Magnetic moments of Sm3Fe6Ga2 (Im-3m)

The starting structure is that of Er3Ni6Al2 (Im-3m), with Er replaced by Sm, Ni replaced by Fe, and Al replaced by Ga.

VASP relaxed the atoms and the lattice in PBE, with PBE PAW potentials (Fe_pv, Ga_d, Sm_3), a 520 eV cutoff, Gaussian smearing of 0.1 eV and 4×4×4 k-points along the computed cell's own vectors. The spins are collinear and spin–orbit coupling is left out, so no moment has an orbital part. An atom's moment is the part within a sphere round it, so the atoms' moments needn't add up to the cell's. In a test, such moments on V to Ni lay typically 0.2 to 0.4 μB from measured ordered moments. In a test, a search of spin orders like the one below ended with antiparallel spins for three in four known antiferromagnets, and with parallel ones for seven in eight ferromagnets.

Computing times, on virtual CPUs of a shared server
Method | k-points | Work | Runs | Total CPU time
PBE (VASP) | 4×4×4 | 1 cell of 22 atoms, relaxed | 4 | 22 h
A total includes any relaxation, mostly from another method's geometry, and further runs for band edges, spin states, other properties or references, whose cells and meshes can differ.

The 4f electrons of Sm are frozen in the core, as in Sm³⁺, so no computed moment includes theirs. By Hund's rules the free ion has 0.71 μB, from spin and orbit together, and a crystal's field can lower that. The PBE formation energy is against the pure elements, each relaxed by the same method, and has no fitted corrections. In a test on known compounds, such values lay typically 0.05 eV per atom from measured enthalpies, and over 0.18 in one case of ten. It doesn't show whether the crystal is stable against other compounds.

The crystal is cubic, Im-3m (No. 229), with a = 9.063 Å. These and the sites are of the conventional cell, and the computed one has 22 atoms.

Element | Site | Position | Spin moment in PBE, without the 4f electrons of Sm (μB)
Fe | 24h | 0, 0.3383, 0.3383 | 2.08
Ga | 8c | 1/4, 1/4, 1/4 | −0.11
Sm | 12e | 0, 0, 0.2800 | −0.21

Net spin moment of the 22-atom cell, without the 4f electrons of Sm: PBE gives 22.14 μB
Formation energy: PBE gives −0.138 eV/atom
Volume: PBE gives 16.92 Å³ per atom

In PBE the state given has parallel spins, and no gap or one of under 0.1 eV. Its spins started with sizes of 3 μB on Fe. The crystal was first relaxed from a start with parallel spins, and two other patterns of signs were then tried at that geometry. The first state is the one given. The nearest other had antiparallel spins that cancel, and lay 150 meV per atom of Fe above it. An order that wasn't tried may lie lower. The relaxation kept the symmetry of the atoms and their starting spins. Any distortions of under 0.02 Å were then averaged out.